PrFeB4 (Pbam)

The starting structure is that of YCrB4 (Pbam), with Y replaced by Pr, and Cr replaced by Fe.

VASP relaxed the atoms and the lattice in PBE, with PBE PAW potentials (B, Fe_pv, Pr_3), a 520 eV cutoff, Gaussian smearing of 0.1 eV and 5×2×8 k-points along the computed cell's own vectors. The spins are collinear and spin–orbit coupling is left out, so no moment has an orbital part. An atom's moment is the part within a sphere round it, so the atoms' moments needn't add up to the cell's. In a test, such moments on V to Ni lay typically 0.2 to 0.4 μB from measured ordered moments. In a test, a search of spin orders like the one below ended with antiparallel spins for three in four known antiferromagnets, and with parallel ones for seven in eight ferromagnets.

Computing times, on virtual CPUs of a shared Intel Xeon server
Method | k-points | Work | Runs | Total CPU time
PBE (VASP) | 5×2×8 | 1 cell of 24 atoms, relaxed | 6 | 2.6 h
A total includes any relaxation, mostly from another method's geometry, and further runs for band edges, spin states, other properties or references, whose cells and meshes can differ.

The 4f electrons of Pr are frozen in the core, as in Pr³⁺, so no computed moment includes theirs. By Hund's rules the free ion has 3.2 μB, from spin and orbit together, and a crystal's field can lower that. The PBE formation energy is against the pure elements, each relaxed by the same method, and has no fitted corrections. In a test on known compounds, such values lay typically 0.05 eV per atom from measured enthalpies, and over 0.18 in one case of ten. It doesn't show whether the crystal is stable against other compounds.

The crystal is orthorhombic, Pbam (No. 55), with a = 6.034 Å, b = 11.685 Å, c = 3.528 Å. These and the sites are of the conventional cell, and the computed one has 24 atoms.

Element | Site | Position | Spin moment in PBE, without the 4f electrons of Pr (μB)
B | 4h | 0.4779, 0.1866, 1/2 | 0.00
B | 4h | 0.3897, 0.0448, 1/2 | −0.02
B | 4h | 0.2743, 0.3193, 1/2 | −0.01
B | 4h | 0.3556, 0.4667, 1/2 | 0.00
Fe | 4g | 0.1270, 0.4162, 0 | 1.20
Pr | 4g | 0.1242, 0.1509, 0 | −0.02

Net spin moment of the 24-atom cell, without the 4f electrons of Pr: PBE gives 4.47 μB
Formation energy: PBE gives −0.426 eV/atom
Volume: PBE gives 10.36 Å³ per atom

In PBE the state given has parallel spins, and no gap or one of under 0.1 eV. Its spins started with sizes of 3 μB on Fe. The crystal was first relaxed from a start with parallel spins, and two other patterns of signs were then tried at that geometry. The first state is the one given. The nearest other had antiparallel spins that cancel, and lay 2 meV per atom of Fe above it. So small a difference leaves the true order open. The relaxation kept the symmetry of the atoms and their starting spins. Any distortions of under 0.02 Å were then averaged out.